Relaxed structures: TiWAgCu

In TiWAgCu, every Ag atom was replaced by Ni, Ru, Ir or Pt. Each began in the structure of TiWAgCu, and the atoms and the lattice relaxed within its symmetry.

TiWAgCu (P4mm), unstable to distortion according to a learned potential, relaxed in RPBE (SIESTA):
{"group": "P4mm", "cell": {"a": 3.262, "c": 6.06}, "sites": [["Ag", "1a", 0, 0, 0.8896], ["Cu", "1b", 0.5, 0.5, 0.1374], ["Ti", "1b", 0.5, 0.5, 0.6029], ["W", "1a", 0, 0, 0.3701]]}

TiWNiCu (P4mm), unstable to distortion according to a learned potential, relaxed in RPBE (SIESTA):
{"group": "P4mm", "cell": {"a": 3.087, "c": 5.903}, "sites": [["Cu", "1b", 0.5, 0.5, 0.1079], ["Ni", "1a", 0, 0, 0.8814], ["Ti", "1b", 0.5, 0.5, 0.6557], ["W", "1a", 0, 0, 0.3551]]}

TiWRuCu (P4mm), relaxed in RPBE (SIESTA):
{"group": "P4mm", "cell": {"a": 3.168, "c": 5.897}, "sites": [["Cu", "1b", 0.5, 0.5, 0.1233], ["Ru", "1a", 0, 0, 0.8849], ["Ti", "1b", 0.5, 0.5, 0.6408], ["W", "1a", 0, 0, 0.351]]}

TiWIrCu (P4mm), unstable to distortion according to a learned potential, relaxed in RPBE (SIESTA):
{"group": "P4mm", "cell": {"a": 3.109, "c": 6.183}, "sites": [["Cu", "1b", 0.5, 0.5, 0.1237], ["Ir", "1a", 0, 0, 0.8765], ["Ti", "1b", 0.5, 0.5, 0.6448], ["W", "1a", 0, 0, 0.355]]}

TiWPtCu (P4mm), unstable to distortion according to a learned potential, relaxed in RPBE (SIESTA):
{"group": "P4mm", "cell": {"a": 3.216, "c": 5.909}, "sites": [["Cu", "1b", 0.5, 0.5, 0.1285], ["Pt", "1a", 0, 0, 0.8781], ["Ti", "1b", 0.5, 0.5, 0.6381], ["W", "1a", 0, 0, 0.3553]]}

TiWRuCu (P4mm), held on the lattice of TiWAgCu, relaxed in PBEsol (VASP):
{"group": "P4mm", "cell": {"a": 3.2, "c": 5.843}, "sites": [["Cu", "1b", 0.5, 0.5, 0.1242], ["Ru", "1a", 0, 0, 0.8907], ["Ti", "1b", 0.5, 0.5, 0.6399], ["W", "1a", 0, 0, 0.3452]]}

TiWRuCu (P4mm), held on the lattice of TiWAgCu, relaxed in RPBE (SIESTA):
{"group": "P4mm", "cell": {"a": 3.261, "c": 6.06}, "sites": [["Cu", "1b", 0.5, 0.5, 0.1249], ["Ru", "1a", 0, 0, 0.8897], ["Ti", "1b", 0.5, 0.5, 0.6405], ["W", "1a", 0, 0, 0.3449]]}
